Trigonal AgCuNiSn from first principles

The starting structure is that of Cu3Sn (Fm-3m), with 1/3 of the Cu replaced by Ag and 1/3 of the Cu replaced by Ni in one ordered arrangement.

Our DFT code relaxed the cell in r2SCAN, with our DFT code's soft PAW datasets, plane waves to 500 eV, Gaussian smearing of 0.1 eV. That geometry also served for the hybrid HSE06 (our DFT code). A copy was also relaxed with PBEsol (our DFT code) and the machine-learned potential PET-OMat-S.

Computing times, on virtual CPUs of a shared AMD EPYC server
Method | k-points | One run
r2SCAN (our DFT code) | 10×10×10 | 2 min on 1 CPU
r2SCAN (VASP) | 10×10×10 | not given
PBEsol (our DFT code) | 10×10×10 | 77 s on 1 CPU
r2SCAN (our DFT code, second run) | 10×10×10 | 2.3 min on 2 CPUs
HSE06 (our DFT code) | 10×10×10 | 70 s on 16 CPUs
HISS (our DFT code) | 10×10×10 | 68 s on 16 CPUs
PET-OMat-S | n/a | under 1 s on 1 CPU
One run is the wall time to compute the 8-atom cell from scratch, at fixed geometry with those k-points, plus any analysis of its bands, orbitals and charges, which differs between methods.

The properties listed below are for a state with no moment on Ni. HSE06 tends to make a metal's bands too wide and its moments too large, so a GGA is often nearer to measurement. The density of states is a broadened average over interpolated bands, and can be 20% or more from the value at the Fermi level itself.

Property | Method and value
Formation energy (eV/atom) | r2SCAN gives 0.057, PBEsol gives −0.021, PET-OMat-S gives 0.001
Volume per atom (Å³) | r2SCAN gives 14.92, PBEsol gives 14.64, PET-OMat-S gives 15.34
Bulk modulus (GPa) | PBEsol gives 139, PET-OMat-S gives 114
Density of states at E_F (states/eV per atom) | r2SCAN gives 0.41, HSE06 gives 0.30, PBEsol gives 0.42
Shear modulus (GPa) | PBEsol gives 28, PET-OMat-S gives 29
Debye temperature from elasticity (K) | PBEsol gives 231, PET-OMat-S gives 237
Highest phonon at Γ (cm⁻¹) | PBEsol gives 190, PET-OMat-S gives 179

It has no band gap in r2SCAN. It has none in HSE06 or HISS either.

At 0 K, PBEsol finds no imaginary vibration at the zone centre, though PET-OMat-S finds a vibration that is very soft or unstable. In r2SCAN it is unstable against its elements.

Trigonal, R-3m (No. 166, hexagonal axes), with a = 4.385 Å, c = 21.499 Å
Ni 6c (0, 0, 0.3748)
Cu 6c (0, 0, 0.1240)
Ag 6c (0, 0, 0.2501)
Sn 3a (0, 0, 0), 3b (0, 0, 1/2)